Relaxed structures: SiC

One point defect at a time was put into SiC: C vacancy (site 5 of 5); Si vacancy (site 2 of 5). The perfect cell has 70 atoms. Its lattice was held, and the atoms relaxed.

A neutral C vacancy (site 5 of 5) in SiC (R3m), 70-atom cell, spin-polarized, relaxed in r2SCAN:
{"group": "R3", "cell": {"a": 8.144, "c": 37.775}, "sites": [["C", "3a", 0, 0, 0.1335], ["C", "3a", 0, 0, 0.3998], ["C", "3a", 0, 0, 0.5999], ["C", "3a", 0, 0, 0.8665], ["C", "9b", 0.0473, 0.8093, 0.5333], ["C", "9b", 0.0478, 0.8085, 0.0669], ["C", "9b", 0.0478, 0.8098, 0.8001], ["C", "9b", 0.0479, 0.8098, 0.2666], ["C", "9b", 0.0494, 0.8089, 0.6668], ["C", "9b", 0.1426, 0.4287, 0.1335], ["C", "9b", 0.1428, 0.4285, 0.5995], ["C", "9b", 0.1428, 0.4285, 0.3998], ["C", "9b", 0.1431, 0.4286, 0.8667], ["C", "9b", 0.1439, 0.4267, 0.0001], ["Si", "3a", 0, 0, 0.0504], ["Si", "3a", 0, 0, 0.1834], ["Si", "3a", 0, 0, 0.45], ["Si", "3a", 0, 0, 0.6499], ["Si", "3a", 0, 0, 0.9163], ["Si", "9b", 0.0472, 0.8094, 0.5833], ["Si", "9b", 0.0477, 0.8095, 0.85], ["Si", "9b", 0.0477, 0.8095, 0.1169], ["Si", "9b", 0.0481, 0.8095, 0.7168], ["Si", "9b", 0.0491, 0.8101, 0.3166], ["Si", "9b", 0.1426, 0.4286, 0.1834], ["Si", "9b", 0.1429, 0.4281, 0.0501], ["Si", "9b", 0.143, 0.4285, 0.45], ["Si", "9b", 0.1432, 0.4288, 0.9166], ["Si", "9b", 0.148, 0.4354, 0.6496]]}

A neutral C vacancy (site 5 of 5) in SiC (R3m), 70-atom cell, spin-polarized, relaxed in PBEsol:
{"group": "R3", "cell": {"a": 8.145, "c": 37.774}, "sites": [["C", "3a", 0, 0, 0.1335], ["C", "3a", 0, 0, 0.3998], ["C", "3a", 0, 0, 0.6], ["C", "3a", 0, 0, 0.8665], ["C", "9b", 0.0474, 0.8093, 0.5333], ["C", "9b", 0.0477, 0.8087, 0.0668], ["C", "9b", 0.0479, 0.8098, 0.8001], ["C", "9b", 0.048, 0.8098, 0.2666], ["C", "9b", 0.0495, 0.8089, 0.6668], ["C", "9b", 0.1427, 0.4287, 0.1335], ["C", "9b", 0.1429, 0.4285, 0.3998], ["C", "9b", 0.143, 0.4287, 0.5996], ["C", "9b", 0.1431, 0.4285, 0.8667], ["C", "9b", 0.144, 0.4264, 0.0001], ["Si", "3a", 0, 0, 0.05], ["Si", "3a", 0, 0, 0.1835], ["Si", "3a", 0, 0, 0.45], ["Si", "3a", 0, 0, 0.6499], ["Si", "3a", 0, 0, 0.9163], ["Si", "9b", 0.0472, 0.8094, 0.5833], ["Si", "9b", 0.0477, 0.8096, 0.1169], ["Si", "9b", 0.0477, 0.8095, 0.85], ["Si", "9b", 0.0481, 0.8096, 0.7168], ["Si", "9b", 0.0495, 0.8104, 0.3166], ["Si", "9b", 0.1425, 0.4285, 0.1834], ["Si", "9b", 0.143, 0.4281, 0.0501], ["Si", "9b", 0.1431, 0.4285, 0.45], ["Si", "9b", 0.1432, 0.4288, 0.9166], ["Si", "9b", 0.1483, 0.4358, 0.6497]]}

A neutral Si vacancy (site 2 of 5) in SiC (R3m), 70-atom cell, spin-polarized, relaxed in r2SCAN:
{"group": "R3", "cell": {"a": 8.144, "c": 37.775}, "sites": [["C", "3a", 0, 0, 0.257], ["C", "3a", 0, 0, 0.4524], ["C", "3a", 0, 0, 0.7238], ["C", "3a", 0, 0, 0.8572], ["C", "3a", 0, 0, 0.9907], ["C", "9b", 0.0471, 0.8097, 0.1235], ["C", "9b", 0.0479, 0.8098, 0.6572], ["C", "9b", 0.0479, 0.8087, 0.3903], ["C", "9b", 0.0484, 0.8104, 0.924], ["C", "9b", 0.0521, 0.7925, 0.5255], ["C", "9b", 0.1425, 0.4291, 0.4569], ["C", "9b", 0.1427, 0.4286, 0.7238], ["C", "9b", 0.1427, 0.4282, 0.2572], ["C", "9b", 0.143, 0.4288, 0.9907], ["C", "9b", 0.1433, 0.4292, 0.8572], ["Si", "3a", 0, 0, 0.0406], ["Si", "3a", 0, 0, 0.3072], ["Si", "3a", 0, 0, 0.7737], ["Si", "3a", 0, 0, 0.9072], ["Si", "9b", 0.0475, 0.811, 0.5741], ["Si", "9b", 0.0478, 0.8097, 0.9741], ["Si", "9b", 0.0479, 0.8088, 0.4407], ["Si", "9b", 0.0481, 0.81, 0.7072], ["Si", "9b", 0.0496, 0.8104, 0.1734], ["Si", "9b", 0.1396, 0.4263, 0.5066], ["Si", "9b", 0.1427, 0.4288, 0.7736], ["Si", "9b", 0.1428, 0.4283, 0.3073], ["Si", "9b", 0.143, 0.4286, 0.9071], ["Si", "9b", 0.1432, 0.4289, 0.0407]]}

A neutral Si vacancy (site 2 of 5) in SiC (R3m), 70-atom cell, spin-polarized, relaxed in PBEsol:
{"group": "R3", "cell": {"a": 8.145, "c": 37.774}, "sites": [["C", "3a", 0, 0, 0.0244], ["C", "3a", 0, 0, 0.2952], ["C", "3a", 0, 0, 0.4286], ["C", "3a", 0, 0, 0.5621], ["C", "3a", 0, 0, 0.8285], ["C", "9b", 0.0471, 0.8098, 0.6949], ["C", "9b", 0.0478, 0.8097, 0.2287], ["C", "9b", 0.0479, 0.8088, 0.9618], ["C", "9b", 0.0483, 0.8103, 0.4954], ["C", "9b", 0.0518, 0.7935, 0.0968], ["C", "9b", 0.1425, 0.4292, 0.0283], ["C", "9b", 0.1426, 0.4281, 0.8287], ["C", "9b", 0.1427, 0.4287, 0.2952], ["C", "9b", 0.143, 0.4288, 0.5621], ["C", "9b", 0.1436, 0.4291, 0.4286], ["Si", "3a", 0, 0, 0.3451], ["Si", "3a", 0, 0, 0.4786], ["Si", "3a", 0, 0, 0.612], ["Si", "3a", 0, 0, 0.8787], ["Si", "9b", 0.0474, 0.8111, 0.1454], ["Si", "9b", 0.0477, 0.8096, 0.5455], ["Si", "9b", 0.0479, 0.8092, 0.0123], ["Si", "9b", 0.0481, 0.81, 0.2786], ["Si", "9b", 0.0498, 0.8105, 0.7448], ["Si", "9b", 0.1396, 0.4262, 0.078], ["Si", "9b", 0.1427, 0.4282, 0.8787], ["Si", "9b", 0.1427, 0.4288, 0.3451], ["Si", "9b", 0.1431, 0.4286, 0.4786], ["Si", "9b", 0.1433, 0.429, 0.6121]]}
